Relaxed structures: Ga5Al3As4Sb4

In Ga5Al3As4Sb4, one Sb atom in 8 (site 1 of 4) was replaced by Sn or Bi. All runs used one cell of 32 atoms, in which the atoms and the lattice relaxed.

Ga5Al3As4Sb4 (Cm), relaxed in r2SCAN:
{"group": "Cm", "cell": {"a": 27.381, "b": 4.182, "c": 7.247, "beta": 95.06}, "sites": [["Al", "2a", 0.0033, 0.5, 0.5149], ["Al", "2a", 0.1332, 0, 0.376], ["Al", "2a", 0.2481, 0.5, 0.2318], ["As", "2a", 0.0333, 0.5, 0.8464], ["As", "2a", 0.1549, 0, 0.7232], ["As", "2a", 0.1579, 0.5, 0.2117], ["As", "2a", 0.279, 0, 0.0938], ["Ga", "2a", 0.0036, 0, 0.9922], ["Ga", "2a", 0.1246, 0.5, 0.8739], ["Ga", "2a", 0.2454, 0, 0.7661], ["Ga", "2a", 0.3701, 0, 0.1215], ["Ga", "2a", 0.3719, 0.5, 0.6244], ["Sb", "2a", 0.0364, 0, 0.3454], ["Sb", "2a", 0.2762, 0.5, 0.593], ["Sb", "2a", 0.4059, 0, 0.4677], ["Sb", "2a", 0.4062, 0.5, 0.9681]]}

Ga5Al3As4Sb4 (Cm), relaxed in PBEsol:
{"group": "Cm", "cell": {"a": 27.297, "b": 4.172, "c": 7.233, "beta": 95.08}, "sites": [["Al", "2a", 0.0033, 0.5, 0.5148], ["Al", "2a", 0.1335, 0, 0.3764], ["Al", "2a", 0.2481, 0.5, 0.2317], ["As", "2a", 0.0332, 0.5, 0.8468], ["As", "2a", 0.1548, 0, 0.7237], ["As", "2a", 0.1578, 0.5, 0.2108], ["As", "2a", 0.2792, 0, 0.0939], ["Ga", "2a", 0.0036, 0, 0.9922], ["Ga", "2a", 0.1245, 0.5, 0.8735], ["Ga", "2a", 0.2453, 0, 0.7668], ["Ga", "2a", 0.3702, 0, 0.1213], ["Ga", "2a", 0.3717, 0.5, 0.6243], ["Sb", "2a", 0.0365, 0, 0.3452], ["Sb", "2a", 0.2759, 0.5, 0.5932], ["Sb", "2a", 0.4058, 0, 0.4675], ["Sb", "2a", 0.4063, 0.5, 0.9679]]}

Ga5Al3As4Sb4 (Cm), relaxed in r2SCAN+D3(BJ):
{"group": "Cm", "cell": {"a": 27.243, "b": 4.161, "c": 7.211, "beta": 95.05}, "sites": [["Al", "2a", 0.0033, 0.5, 0.5151], ["Al", "2a", 0.1333, 0, 0.3761], ["Al", "2a", 0.2481, 0.5, 0.2316], ["As", "2a", 0.0333, 0.5, 0.8467], ["As", "2a", 0.1548, 0, 0.7233], ["As", "2a", 0.1579, 0.5, 0.2114], ["As", "2a", 0.279, 0, 0.094], ["Ga", "2a", 0.0036, 0, 0.9924], ["Ga", "2a", 0.1245, 0.5, 0.8738], ["Ga", "2a", 0.2453, 0, 0.7665], ["Ga", "2a", 0.3701, 0, 0.1212], ["Ga", "2a", 0.3718, 0.5, 0.6241], ["Sb", "2a", 0.0365, 0, 0.3455], ["Sb", "2a", 0.276, 0.5, 0.593], ["Sb", "2a", 0.4059, 0, 0.4675], ["Sb", "2a", 0.4063, 0.5, 0.9679]]}

Ga5Al3As4Sb4 (started in Cm), relaxed in r2SCAN0:
32
Lattice="-0.6347 -4.1553 7.176 0.6339 -4.1568 -7.1769 13.6362 2.0793 0" pbc="T T T"
Sb 1.407 -4.156 -4.697
Al 4.025 -4.156 -4.477
Sb 11.405 -4.155 -3.823
Al 0.394 -6.234 -3.481
Al 0.394 -2.078 -3.481
Sb 7.791 -2.078 -2.92
Ga 10.378 -2.077 -2.699
As 4.401 -4.156 -1.984
Ga 6.84 -4.156 -1.679
Ga 6.84 0 -1.678
As 1.007 -6.234 -1.1
As 1.007 -2.078 -1.1
Ga 3.477 -6.234 -0.906
Ga 3.477 -2.078 -0.905
Sb 11.101 -6.233 -0.233
Sb 11.102 -2.077 -0.233
Ga 0.103 -4.156 -0.055
As 7.553 -4.155 0.671
As 7.553 0.001 0.672
Ga 10.018 -4.155 0.868
Ga 10.018 0.001 0.868
As 4.172 -6.234 1.517
As 4.172 -2.077 1.517
Al 6.618 -6.233 1.664
Al 6.619 -2.077 1.664
Sb 0.773 -4.156 2.479
Al 3.391 -4.155 2.699
Sb 10.771 -4.155 3.353
Sb 7.157 -2.077 4.257
Ga 9.744 -2.077 4.478
As 3.767 -4.155 5.193
Ga -0.532 -4.155 7.122

Ga5Al3As4Sb4 (started in Cm), relaxed in HSE06:
32
Lattice="-0.6391 -4.1834 7.2228 0.6385 -4.1843 -7.2234 13.7182 2.093 -0.0012" pbc="T T T"
Sb 1.417 -4.184 -4.728
Al 4.048 -4.184 -4.505
Sb 11.481 -4.183 -3.846
Al 0.4 -6.276 -3.509
Al 0.401 -2.092 -3.509
Sb 7.842 -2.092 -2.943
Ga 10.447 -2.091 -2.715
As 4.429 -4.184 -2.001
Ga 6.884 -4.183 -1.693
Ga 6.884 0 -1.693
As 1.011 -6.276 -1.113
As 1.011 -2.092 -1.113
Ga 3.498 -6.276 -0.913
Ga 3.499 -2.092 -0.912
Sb 11.165 -6.275 -0.23
Sb 11.165 -2.091 -0.23
Ga 0.102 -4.184 -0.057
As 7.591 -4.183 0.678
As 7.591 0.001 0.678
Ga 10.074 -4.183 0.878
Ga 10.074 0.001 0.878
As 4.195 -6.275 1.531
As 4.195 -2.091 1.531
Al 6.654 -6.275 1.677
Al 6.654 -2.091 1.678
Sb 0.778 -4.184 2.495
Al 3.409 -4.183 2.718
Sb 10.842 -4.183 3.377
Sb 7.203 -2.091 4.28
Ga 9.808 -2.091 4.508
As 3.79 -4.183 5.222
Ga -0.537 -4.183 7.166

Sn substituting for Sb (site 1 of 4) in Ga5Al3As4Sb4 (Cm), 1 in 8, spin-polarized, relaxed in r2SCAN:
32
Lattice="-0.6306 -4.1733 7.1813 0.6306 -4.173 -7.1812 13.7807 2.0867 0.0196" pbc="T T T"
Sb 1.42 -4.174 -4.694
Al 4.055 -4.175 -4.475
Sb 11.533 -4.164 -3.814
Al 0.406 -6.267 -3.479
Al 0.408 -2.079 -3.478
Sb 7.86 -2.088 -2.921
Ga 10.445 -2.087 -2.665
As 4.446 -4.176 -1.98
Ga 6.894 -4.177 -1.672
Ga 6.909 0.004 -1.67
As 1.037 -6.26 -1.098
As 1.044 -2.087 -1.096
Ga 3.512 -6.269 -0.906
Ga 3.523 -2.078 -0.903
Sb 11.228 -6.26 -0.187
Sn 11.273 -2.086 -0.203
Ga 0.099 -4.172 -0.063
As 7.611 -4.181 0.689
As 7.616 0.008 0.693
Ga 10.081 -4.143 0.854
Ga 10.083 -0.029 0.856
As 4.204 -6.26 1.526
As 4.223 -2.086 1.531
Al 6.653 -6.26 1.667
Al 6.679 -2.086 1.676
Sb 0.807 -4.172 2.479
Al 3.432 -4.172 2.713
Sb 10.902 -4.182 3.366
Sb 7.259 -2.085 4.272
Ga 9.861 -2.086 4.507
As 3.837 -4.171 5.202
Ga -0.509 -4.174 7.121

Sn substituting for Sb (site 1 of 4) in Ga5Al3As4Sb4 (Cm), 1 in 8, spin-polarized, relaxed in PBEsol:
32
Lattice="-0.6281 -4.1642 7.1616 0.628 -4.1632 -7.1611 13.7449 2.082 0.0211" pbc="T T T"
Sb 1.419 -4.165 -4.68
Al 4.05 -4.165 -4.46
Sb 11.501 -4.151 -3.806
Al 0.399 -6.253 -3.47
Al 0.402 -2.074 -3.469
Sb 7.831 -2.084 -2.912
Ga 10.412 -2.083 -2.651
As 4.43 -4.167 -1.969
Ga 6.873 -4.168 -1.663
Ga 6.892 0.005 -1.66
As 1.03 -6.246 -1.091
As 1.038 -2.082 -1.089
Ga 3.498 -6.255 -0.908
Ga 3.51 -2.072 -0.904
Sb 11.203 -6.245 -0.181
Sn 11.252 -2.081 -0.201
Ga 0.103 -4.163 -0.062
As 7.598 -4.172 0.69
As 7.604 0.008 0.694
Ga 10.059 -4.13 0.848
Ga 10.062 -0.033 0.85
As 4.187 -6.246 1.515
As 4.209 -2.081 1.52
Al 6.634 -6.246 1.661
Al 6.663 -2.081 1.672
Sb 0.809 -4.163 2.473
Al 3.431 -4.162 2.709
Sb 10.871 -4.177 3.355
Sb 7.239 -2.08 4.263
Ga 9.838 -2.081 4.495
As 3.828 -4.161 5.192
Ga -0.508 -4.165 7.103

Sn substituting for Sb (site 1 of 4) in Ga5Al3As4Sb4 (Cm), 1 in 8, spin-polarized, relaxed in r2SCAN+D3(BJ):
32
Lattice="-0.6259 -4.1534 7.1418 0.6258 -4.1531 -7.1416 13.7141 2.0767 0.0227" pbc="T T T"
Sb 1.415 -4.154 -4.668
Al 4.038 -4.155 -4.449
Sb 11.477 -4.143 -3.792
Al 0.401 -6.237 -3.46
Al 0.404 -2.07 -3.459
Sb 7.817 -2.078 -2.903
Ga 10.391 -2.077 -2.647
As 4.421 -4.156 -1.967
Ga 6.858 -4.158 -1.659
Ga 6.874 0.004 -1.656
As 1.031 -6.23 -1.09
As 1.038 -2.076 -1.089
Ga 3.493 -6.239 -0.901
Ga 3.504 -2.068 -0.898
Sb 11.176 -6.231 -0.181
Sn 11.223 -2.075 -0.198
Ga 0.101 -4.152 -0.063
As 7.577 -4.161 0.689
As 7.581 0.008 0.693
Ga 10.033 -4.123 0.847
Ga 10.035 -0.03 0.851
As 4.183 -6.23 1.517
As 4.203 -2.076 1.521
Al 6.621 -6.23 1.658
Al 6.648 -2.076 1.667
Sb 0.806 -4.152 2.466
Al 3.42 -4.151 2.699
Sb 10.851 -4.163 3.348
Sb 7.223 -2.075 4.251
Ga 9.814 -2.076 4.484
As 3.818 -4.151 5.175
Ga -0.505 -4.154 7.083

Bi substituting for Sb (site 1 of 4) in Ga5Al3As4Sb4 (Cm), 1 in 8, relaxed in r2SCAN:
32
Lattice="-0.6409 -4.1904 7.2337 0.6409 -4.1902 -7.2336 13.7242 2.0953 -0.005" pbc="T T T"
Sb 1.417 -4.191 -4.736
Al 4.051 -4.192 -4.515
Sb 11.48 -4.19 -3.854
Al 0.399 -6.283 -3.513
Al 0.402 -2.097 -3.513
Sb 7.83 -2.096 -2.952
Ga 10.432 -2.096 -2.757
As 4.432 -4.191 -2.005
Ga 6.885 -4.192 -1.695
Ga 6.896 0.002 -1.693
As 1.027 -6.294 -1.12
As 1.031 -2.086 -1.119
Ga 3.508 -6.292 -0.92
Ga 3.514 -2.089 -0.918
Sb 11.168 -6.285 -0.234
Bi 11.183 -2.095 -0.228
Ga 0.17 -4.19 -0.056
As 7.577 -4.197 0.679
As 7.58 0.007 0.682
Ga 10.052 -4.223 0.892
Ga 10.054 0.033 0.893
As 4.182 -6.286 1.528
As 4.199 -2.095 1.531
Al 6.634 -6.285 1.676
Al 6.657 -2.095 1.678
Sb 0.788 -4.189 2.509
Al 3.419 -4.189 2.724
Sb 10.839 -4.19 3.38
Sb 7.205 -2.094 4.288
Ga 9.809 -2.095 4.513
As 3.807 -4.189 5.229
Ga -0.536 -4.191 7.178

Bi substituting for Sb (site 1 of 4) in Ga5Al3As4Sb4 (Cm), 1 in 8, relaxed in PBEsol:
32
Lattice="-0.6429 -4.1784 7.2249 0.6427 -4.1792 -7.2254 13.6978 2.0897 -0.0108" pbc="T T T"
Sb 1.424 -4.18 -4.733
Al 4.059 -4.181 -4.509
Sb 11.46 -4.178 -3.857
Al 0.402 -6.266 -3.509
Al 0.404 -2.092 -3.509
Sb 7.805 -2.091 -2.952
Ga 10.402 -2.09 -2.754
As 4.418 -4.18 -2.003
Ga 6.864 -4.182 -1.693
Ga 6.878 0.003 -1.69
As 1.027 -6.278 -1.117
As 1.031 -2.079 -1.115
Ga 3.504 -6.275 -0.925
Ga 3.511 -2.083 -0.922
Sb 11.155 -6.268 -0.241
Bi 11.173 -2.089 -0.233
Ga 0.182 -4.178 -0.056
As 7.563 -4.185 0.674
As 7.567 0.008 0.678
Ga 10.028 -4.212 0.888
Ga 10.03 0.033 0.889
As 4.166 -6.268 1.517
As 4.185 -2.089 1.52
Al 6.614 -6.268 1.669
Al 6.64 -2.089 1.673
Sb 0.793 -4.178 2.506
Al 3.425 -4.177 2.723
Sb 10.817 -4.179 3.369
Sb 7.182 -2.088 4.279
Ga 9.78 -2.089 4.506
As 3.794 -4.177 5.223
Ga -0.532 -4.179 7.169

Bi substituting for Sb (site 1 of 4) in Ga5Al3As4Sb4 (Cm), 1 in 8, relaxed in r2SCAN+D3(BJ):
32
Lattice="-0.6376 -4.1691 7.1973 0.6376 -4.169 -7.1972 13.6557 2.0847 -0.0047" pbc="T T T"
Sb 1.413 -4.17 -4.713
Al 4.035 -4.171 -4.492
Sb 11.424 -4.169 -3.835
Al 0.397 -6.251 -3.495
Al 0.399 -2.087 -3.495
Sb 7.787 -2.086 -2.937
Ga 10.377 -2.085 -2.743
As 4.406 -4.17 -1.994
Ga 6.847 -4.171 -1.684
Ga 6.86 0.002 -1.682
As 1.021 -6.263 -1.113
As 1.025 -2.075 -1.112
Ga 3.489 -6.26 -0.916
Ga 3.495 -2.078 -0.913
Sb 11.115 -6.254 -0.233
Bi 11.13 -2.084 -0.227
Ga 0.172 -4.169 -0.056
As 7.54 -4.176 0.677
As 7.544 0.007 0.68
Ga 10.002 -4.201 0.887
Ga 10.004 0.032 0.888
As 4.16 -6.254 1.519
As 4.178 -2.084 1.521
Al 6.602 -6.254 1.666
Al 6.625 -2.084 1.669
Sb 0.786 -4.168 2.496
Al 3.406 -4.167 2.711
Sb 10.786 -4.169 3.362
Sb 7.166 -2.083 4.266
Ga 9.758 -2.084 4.49
As 3.786 -4.168 5.204
Ga -0.532 -4.169 7.142

Bi substituting for Sb (site 1 of 4) in Ga5Al3As4Sb4 (Cm), 1 in 8, relaxed in r2SCAN0:
32
Lattice="-0.6379 -4.1628 7.1892 0.637 -4.1645 -7.1903 13.669 2.0834 -0.003" pbc="T T T"
Sb 1.41 -4.165 -4.71
Al 4.031 -4.165 -4.485
Sb 11.432 -4.163 -3.83
Al 0.393 -6.244 -3.494
Al 0.395 -2.084 -3.494
Sb 7.8 -2.082 -2.932
Ga 10.389 -2.082 -2.738
As 4.413 -4.164 -1.989
Ga 6.855 -4.165 -1.686
Ga 6.866 0.002 -1.683
As 1.023 -6.254 -1.113
As 1.027 -2.073 -1.111
Ga 3.492 -6.251 -0.913
Ga 3.498 -2.076 -0.91
Sb 11.127 -6.244 -0.233
Bi 11.141 -2.081 -0.227
Ga 0.166 -4.163 -0.057
As 7.551 -4.169 0.673
As 7.555 0.007 0.676
Ga 10.014 -4.194 0.886
Ga 10.017 0.032 0.887
As 4.165 -6.245 1.518
As 4.181 -2.081 1.521
Al 6.609 -6.245 1.666
Al 6.631 -2.081 1.669
Sb 0.783 -4.162 2.491
Al 3.401 -4.161 2.71
Sb 10.794 -4.161 3.36
Sb 7.177 -2.079 4.263
Ga 9.767 -2.08 4.487
As 3.791 -4.162 5.202
Ga -0.533 -4.163 7.133

Bi substituting for Sb (site 1 of 4) in Ga5Al3As4Sb4 (Cm), 1 in 8, relaxed in HSE06:
32
Lattice="-0.6419 -4.1914 7.2367 0.6412 -4.1923 -7.2373 13.7509 2.097 -0.0037" pbc="T T T"
Sb 1.42 -4.193 -4.737
Al 4.055 -4.193 -4.514
Sb 11.508 -4.191 -3.855
Al 0.399 -6.286 -3.519
Al 0.402 -2.098 -3.518
Sb 7.849 -2.097 -2.956
Ga 10.456 -2.096 -2.757
As 4.441 -4.193 -2.007
Ga 6.899 -4.193 -1.699
Ga 6.911 0.002 -1.696
As 1.027 -6.297 -1.123
As 1.031 -2.087 -1.121
Ga 3.514 -6.293 -0.921
Ga 3.52 -2.09 -0.919
Sb 11.19 -6.287 -0.233
Bi 11.204 -2.095 -0.227
Ga 0.166 -4.192 -0.056
As 7.59 -4.198 0.681
As 7.593 0.007 0.684
Ga 10.071 -4.222 0.894
Ga 10.073 0.032 0.895
As 4.187 -6.288 1.532
As 4.204 -2.095 1.534
Al 6.643 -6.287 1.68
Al 6.666 -2.095 1.683
Sb 0.789 -4.191 2.511
Al 3.421 -4.19 2.728
Sb 10.866 -4.19 3.382
Sb 7.224 -2.094 4.288
Ga 9.832 -2.094 4.515
As 3.815 -4.19 5.231
Ga -0.538 -4.192 7.181
